Computed properties of AsF4I (P4/nmm)

AsF4I was derived from PF4I (P4/nmm; itself made from PH4Br by substitution) by replacing P by As.

The geometry is from PBE+D3(BJ) (VASP, 520 eV cutoff) under symmetry constraints.

Computing times, on virtual CPUs of a shared server
Method | k-points | One run
PBE+D3(BJ) (VASP) | 5×5×6 | 3.8 min on 1 CPU
One run is the wall time to compute the 12-atom cell from scratch, at fixed geometry with those k-points, plus any analysis of its bands, orbitals and charges, which differs between methods.

The cell's proportions changed by 31% as it relaxed. A machine-learned potential finds that this structure, once disturbed, distorts and gains at least 218 meV per atom. The formation energy's elemental references include the I2 molecule.

Method | Formation energy (eV/atom) | Volume per atom (Å³)
PBE+D3(BJ) | −1.394 | 21.15

It has no band gap in PBE+D3(BJ). Local-orbital LDA in the program CP2K disagrees on the volume per atom, giving 17.63 Å³.

The crystal is tetragonal (P4/nmm). Its primitive cell in extended XYZ format, in Å:
12
Lattice="7.2856 0 0 0 7.2856 0 0 0 4.7806" pbc="T T T"
F 1.421 0 3.693
F 3.643 2.222 3.693
F 5.063 3.643 1.088
F 0 1.421 1.088
F 0 5.865 1.088
F 2.222 3.643 1.088
F 5.865 0 3.693
F 3.643 5.063 3.693
As 3.643 3.643 0
As 0 0 0
I 3.643 0 1.724
I 0 3.643 3.057

As has 4 F at 1.79 Å; I has 4 F at 2.97 Å.